Relaxed structures: Mg2Nb2O7

In Mg2Nb2O7, every O atom was replaced by S or Se. Each began in the structure of Mg2Nb2O7, and the atoms and the lattice relaxed within its symmetry.

Mg2Nb2O7 (C2/m), relaxed in LDA (VASP):
{"group": "C2/m", "cell": {"a": 6.595, "b": 8.582, "c": 5.253, "beta": 101.69}, "sites": [["Mg", "4g", 0, 0.3151, 0], ["Nb", "4i", 0.2438, 0.5, 0.6067], ["O", "2c", 0, 0, 0.5], ["O", "4i", 0.0577, 0.5, 0.2671], ["O", "8j", 0.2229, 0.1804, 0.1996]]}

Mg2Nb2O7 (C2/m), relaxed in MS1 (VASP):
{"group": "C2/m", "cell": {"a": 6.624, "b": 8.741, "c": 5.28, "beta": 102.67}, "sites": [["Mg", "4g", 0, 0.3163, 0], ["Nb", "4i", 0.2487, 0.5, 0.6092], ["O", "2c", 0, 0, 0.5], ["O", "4i", 0.0608, 0.5, 0.2719], ["O", "8j", 0.2202, 0.175, 0.1985]]}

Mg2Nb2O7 (C2/m), relaxed in HISS+SOC (our DFT code):
{"group": "C2/m", "cell": {"a": 6.537, "b": 8.727, "c": 5.26, "beta": 101.94}, "sites": [["Mg", "4g", 0, 0.3154, 0], ["Nb", "4i", 0.2467, 0.5, 0.6123], ["O", "2c", 0, 0, 0.5], ["O", "4i", 0.0604, 0.5, 0.2752], ["O", "8j", 0.2201, 0.1738, 0.1973]]}

Mg2Nb2S7 (C2/m), relaxed in PBEsol (our DFT code):
{"group": "C2/m", "cell": {"a": 7.633, "b": 11.057, "c": 6.336, "beta": 96.57}, "sites": [["Mg", "4g", 0, 0.3102, 0], ["Nb", "4i", 0.2221, 0.5, 0.6094], ["S", "2c", 0, 0, 0.5], ["S", "4i", 0.0852, 0.5, 0.256], ["S", "8j", 0.2371, 0.1815, 0.2168]]}

Mg2Nb2S7 (C2/m), relaxed in r2SCAN (our DFT code):
{"group": "C2/m", "cell": {"a": 7.715, "b": 11.179, "c": 6.389, "beta": 97.34}, "sites": [["Mg", "4g", 0, 0.3127, 0], ["Nb", "4i", 0.2264, 0.5, 0.6129], ["S", "2c", 0, 0, 0.5], ["S", "4i", 0.0834, 0.5, 0.2604], ["S", "8j", 0.2346, 0.1785, 0.2107]]}

Mg2Nb2S7 (C2/m), relaxed in MS1 (VASP):
{"group": "C2/m", "cell": {"a": 7.72, "b": 11.257, "c": 6.4, "beta": 97.41}, "sites": [["Mg", "4g", 0, 0.3128, 0], ["Nb", "4i", 0.227, 0.5, 0.6139], ["S", "2c", 0, 0, 0.5], ["S", "4i", 0.083, 0.5, 0.2615], ["S", "8j", 0.2344, 0.1766, 0.2076]]}

Mg2Nb2S7 (C2/m), relaxed in HISS+SOC (our DFT code):
{"group": "C2/m", "cell": {"a": 7.67, "b": 11.194, "c": 6.368, "beta": 97.1}, "sites": [["Mg", "4g", 0, 0.3125, 0], ["Nb", "4i", 0.2269, 0.5, 0.6158], ["S", "2c", 0, 0, 0.5], ["S", "4i", 0.0831, 0.5, 0.2643], ["S", "8j", 0.2335, 0.1758, 0.2071]]}

Mg2Nb2Se7 (C2/m), relaxed in PBEsol (our DFT code):
{"group": "C2/m", "cell": {"a": 7.937, "b": 11.581, "c": 6.632, "beta": 95.98}, "sites": [["Mg", "4g", 0, 0.3036, 0], ["Nb", "4i", 0.2162, 0.5, 0.6035], ["Se", "2c", 0, 0, 0.5], ["Se", "4i", 0.0871, 0.5, 0.2481], ["Se", "8j", 0.2453, 0.187, 0.2298]]}

Mg2Nb2Se7 (C2/m), relaxed in r2SCAN (our DFT code):
{"group": "C2/m", "cell": {"a": 8.039, "b": 11.77, "c": 6.686, "beta": 96.65}, "sites": [["Mg", "4g", 0, 0.3076, 0], ["Nb", "4i", 0.2214, 0.5, 0.6087], ["Se", "2c", 0, 0, 0.5], ["Se", "4i", 0.0859, 0.5, 0.2546], ["Se", "8j", 0.241, 0.1823, 0.22]]}

Mg2Nb2Se7 (C2/m), relaxed in LDA (VASP):
{"group": "C2/m", "cell": {"a": 7.885, "b": 11.373, "c": 6.596, "beta": 95.99}, "sites": [["Mg", "4g", 0, 0.3012, 0], ["Nb", "4i", 0.2142, 0.5, 0.601], ["Se", "2c", 0, 0, 0.5], ["Se", "4i", 0.0867, 0.5, 0.2437], ["Se", "8j", 0.2484, 0.1912, 0.2333]]}

Mg2Nb2Se7 (C2/m), relaxed in r2SCAN+rVV10 (our DFT code):
{"group": "C2/m", "cell": {"a": 8.004, "b": 11.643, "c": 6.649, "beta": 96.45}, "sites": [["Mg", "4g", 0, 0.3055, 0], ["Nb", "4i", 0.2197, 0.5, 0.6071], ["Se", "2c", 0, 0, 0.5], ["Se", "4i", 0.0869, 0.5, 0.2517], ["Se", "8j", 0.243, 0.1855, 0.2249]]}

Mg2Nb2Se7 (C2/m), relaxed in MS1 (VASP):
{"group": "C2/m", "cell": {"a": 8.035, "b": 11.867, "c": 6.697, "beta": 96.65}, "sites": [["Mg", "4g", 0, 0.3073, 0], ["Nb", "4i", 0.2212, 0.5, 0.6088], ["Se", "2c", 0, 0, 0.5], ["Se", "4i", 0.0852, 0.5, 0.2547], ["Se", "8j", 0.2407, 0.1802, 0.217]]}

Mg2Nb2Se7 (C2/m), relaxed in HISS+SOC (our DFT code):
{"group": "C2/m", "cell": {"a": 7.998, "b": 11.799, "c": 6.655, "beta": 96.22}, "sites": [["Mg", "4g", 0, 0.3057, 0], ["Nb", "4i", 0.2213, 0.5, 0.6108], ["Se", "2c", 0, 0, 0.5], ["Se", "4i", 0.086, 0.5, 0.258], ["Se", "8j", 0.2405, 0.1799, 0.2177]]}
